Relaxed structures: CrRhPtPd

One point defect at a time was put into CrRhPtPd: Rh-on-Cr antisite; Pd vacancy; Pd-on-Pt antisite. The perfect cell has 32 atoms. Its lattice was held, and the atoms relaxed.

CrRhPtPd (Pm), spin-polarized, relaxed in r2SCAN:
{"group": "Pm", "cell": {"a": 2.716, "b": 2.716, "c": 7.722, "beta": 90.0}, "sites": [["Cr", "1a", 0.0001, 0, 0.996], ["Pd", "1a", 0.0001, 0, 0.4855], ["Pt", "1b", 0.4998, 0.5, 0.7562], ["Rh", "1b", 0.5, 0.5, 0.2258]]}

CrRhPtPd (started in Pm), spin-polarized, relaxed in PBEsol:
{"group": "P4mm", "cell": {"a": 2.683, "c": 7.598}, "sites": [["Cr", "1a", 0, 0, 0.9986], ["Pd", "1a", 0, 0, 0.4858], ["Pt", "1b", 0.5, 0.5, 0.759], ["Rh", "1b", 0.5, 0.5, 0.2201]]}

A neutral Rh-on-Cr antisite in CrRhPtPd (Pm), 32-atom cell, spin-polarized, relaxed in r2SCAN:
32
Lattice="-5.4322 5.4322 0 5.4322 5.4322 0 0 2.7161 -7.722" pbc="T T T"
Rh -1.349 4.066 -5.997
Rh 1.349 4.066 -5.997
Rh -4.082 6.798 -5.992
Rh -1.378 6.769 -5.964
Rh 1.378 6.769 -5.964
Rh 4.082 6.798 -5.992
Rh -1.38 9.526 -5.961
Rh 1.38 9.526 -5.961
Pd 0 2.712 -3.975
Pd -2.72 5.432 -3.983
Pd 0 5.427 -3.98
Pd 2.72 5.432 -3.983
Pd -2.721 8.148 -3.965
Pd 2.721 8.148 -3.965
Pd 0 8.153 -3.97
Pd 0 10.87 -3.969
Pt -1.368 4.065 -1.907
Pt 1.368 4.065 -1.907
Pt -4.079 6.786 -1.869
Pt -1.367 6.801 -1.904
Pt 1.367 6.801 -1.904
Pt 4.079 6.786 -1.869
Pt -1.352 9.51 -1.867
Pt 1.352 9.51 -1.867
Cr 0 2.753 -0.029
Cr -2.678 5.432 -0.027
Rh 0 5.431 -0.008
Cr 2.678 5.432 -0.027
Cr -2.717 8.149 -0.034
Cr 0 8.114 -0.02
Cr 2.717 8.149 -0.034
Cr 0 10.864 -0.03

A neutral Rh-on-Cr antisite in CrRhPtPd (Pm), 32-atom cell, spin-polarized, relaxed in PBEsol:
32
Lattice="-5.365 5.365 0 5.365 5.365 0 0 2.6825 -7.5983" pbc="T T T"
Rh -1.333 4.016 -5.939
Rh 1.333 4.016 -5.939
Rh -4.032 6.715 -5.937
Rh -1.367 6.681 -5.893
Rh 1.367 6.681 -5.893
Rh 4.032 6.715 -5.937
Rh -1.367 9.415 -5.892
Rh 1.367 9.415 -5.892
Pd 0 2.676 -3.913
Pd -2.688 5.365 -3.915
Pd 0 5.358 -3.907
Pd 2.688 5.365 -3.915
Pd -2.688 8.048 -3.899
Pd 2.688 8.048 -3.899
Pd 0 8.053 -3.908
Pd 0 10.736 -3.899
Pt -1.355 4.008 -1.865
Pt 1.355 4.008 -1.865
Pt -1.355 6.721 -1.863
Pt 1.355 6.721 -1.863
Pt -4.029 6.7 -1.821
Pt 4.029 6.7 -1.821
Pt -1.335 9.393 -1.818
Pt 1.335 9.393 -1.818
Cr 0 2.699 -0.006
Cr -2.663 5.365 -0.003
Rh 0 5.364 -0.016
Cr 2.663 5.365 -0.003
Cr -2.685 8.048 -0.022
Cr 0 8.03 0.001
Cr 2.685 8.048 -0.022
Cr 0 10.731 -0.015

A neutral Pd vacancy in CrRhPtPd (Pm), 32-atom cell, spin-polarized, relaxed in r2SCAN:
31
Lattice="-5.4322 5.4322 0 5.4322 5.4322 0 0 2.7161 -7.722" pbc="T T T"
Rh -1.355 4.076 -5.965
Rh 1.368 4.08 -5.972
Rh -4.073 6.793 -5.962
Rh -1.359 6.793 -5.962
Rh 1.363 6.781 -5.973
Rh 4.069 6.781 -5.973
Rh -1.368 9.512 -5.972
Rh 1.355 9.508 -5.965
Pd 0 2.716 -3.971
Pd -2.716 5.433 -3.97
Pd 0.074 5.432 -3.975
Pd 0 8.148 -3.971
Pd 2.716 8.075 -3.979
Pd -2.716 8.222 -3.969
Pd -0.074 10.864 -3.975
Pt -1.355 4.07 -1.899
Pt 1.364 4.086 -1.888
Pt -4.08 6.791 -1.897
Pt -1.352 6.791 -1.897
Pt 1.368 6.782 -1.891
Pt 4.064 6.782 -1.891
Pt -1.364 9.518 -1.888
Pt 1.355 9.502 -1.899
Cr -0.003 2.717 -0.038
Cr -2.716 5.427 -0.042
Cr -0.003 5.431 -0.016
Cr 2.716 5.434 -0.039
Cr -2.716 8.147 -0.03
Cr 0.003 8.149 -0.038
Cr 2.716 8.152 -0.024
Cr 0.003 10.863 -0.016

A neutral Pd vacancy in CrRhPtPd (Pm), 32-atom cell, spin-polarized, relaxed in PBEsol:
31
Lattice="-5.365 5.365 0 5.365 5.365 0 0 2.6825 -7.5983" pbc="T T T"
Rh -1.336 4.024 -5.903
Rh 1.345 4.025 -5.924
Rh -4.025 6.711 -5.903
Rh -1.34 6.711 -5.903
Rh 1.341 6.703 -5.925
Rh 4.024 6.703 -5.925
Rh -1.345 9.39 -5.924
Rh 1.336 9.389 -5.903
Pd 0 2.683 -3.905
Pd -2.683 5.364 -3.904
Pd 0.083 5.365 -3.908
Pd 0 8.048 -3.905
Pd 2.683 7.966 -3.911
Pd -2.683 8.128 -3.905
Pd -0.083 10.73 -3.908
Pt -1.338 4.019 -1.849
Pt 1.347 4.032 -1.834
Pt -4.029 6.708 -1.849
Pt -1.336 6.708 -1.849
Pt 1.349 6.7 -1.835
Pt 4.016 6.7 -1.835
Pt -1.347 9.397 -1.834
Pt 1.338 9.384 -1.849
Cr -2.683 2.686 -0.005
Cr -0.004 2.682 -0.022
Cr -5.361 5.366 0.001
Cr -2.683 5.361 -0.028
Cr -0.004 5.366 0.001
Cr 2.683 5.369 -0.024
Cr -2.683 8.043 -0.002
Cr 0.004 8.047 -0.022

A neutral Pd-on-Pt antisite in CrRhPtPd (Pm), 32-atom cell, spin-polarized, relaxed in r2SCAN:
32
Lattice="-5.4322 5.4322 0 5.4322 5.4322 0 0 2.7161 -7.722" pbc="T T T"
Rh -1.358 4.074 -5.977
Rh 1.358 4.073 -5.971
Rh -4.074 6.791 -5.975
Rh -1.359 6.79 -5.978
Rh 1.358 6.79 -5.994
Rh 4.075 6.79 -5.978
Rh -1.359 9.506 -5.977
Rh 1.358 9.507 -5.977
Pd -0.001 2.715 -3.97
Pd -2.716 5.432 -3.97
Pd 0 5.434 -3.974
Pd 2.716 5.434 -3.974
Pd -2.715 8.148 -3.97
Pd 0.001 8.147 -3.975
Pd 2.715 8.147 -3.975
Pd 0 10.864 -3.97
Pt -1.356 4.074 -1.882
Pd 1.358 4.075 -1.906
Pt -4.074 6.793 -1.88
Pt -1.358 6.791 -1.882
Pt 1.358 6.789 -1.883
Pt 4.074 6.791 -1.882
Pt -1.36 9.507 -1.882
Pt 1.358 9.507 -1.88
Cr -0.006 2.71 -0.031
Cr -2.717 5.43 -0.028
Cr -0.007 5.437 -0.032
Cr 2.723 5.437 -0.032
Cr -2.71 8.142 -0.031
Cr 0.001 8.15 -0.029
Cr 2.715 8.151 -0.029
Cr 0.001 10.862 -0.028

A neutral Pd-on-Pt antisite in CrRhPtPd (Pm), 32-atom cell, spin-polarized, relaxed in PBEsol:
32
Lattice="-5.365 5.365 0 5.365 5.365 0 0 2.6825 -7.5983" pbc="T T T"
Rh -1.342 4.024 -5.922
Rh 1.341 4.023 -5.921
Rh -4.024 6.706 -5.925
Rh -1.341 6.706 -5.925
Rh 1.341 6.707 -5.947
Rh 4.024 6.706 -5.925
Rh -1.341 9.389 -5.922
Rh 1.341 9.389 -5.925
Pd 0 2.682 -3.904
Pd -2.682 5.365 -3.904
Pd 0.001 5.367 -3.908
Pd 2.681 5.367 -3.908
Pd -2.682 8.047 -3.904
Pd 0.002 8.046 -3.907
Pd 2.681 8.046 -3.907
Pd 0 10.73 -3.904
Pt -1.335 4.024 -1.83
Pd 1.341 4.024 -1.849
Pt -4.024 6.712 -1.829
Pt -1.341 6.706 -1.834
Pt 1.341 6.701 -1.829
Pt 4.024 6.706 -1.834
Pt -1.347 9.389 -1.83
Pt 1.341 9.389 -1.829
Cr -0.016 2.667 -0.008
Cr -2.681 5.365 -0.01
Cr -0.016 5.38 -0.009
Cr 2.698 5.38 -0.009
Cr -2.667 8.032 -0.008
Cr -0.002 8.047 -0.011
Cr 2.684 8.047 -0.011
Cr -0.002 10.73 -0.01
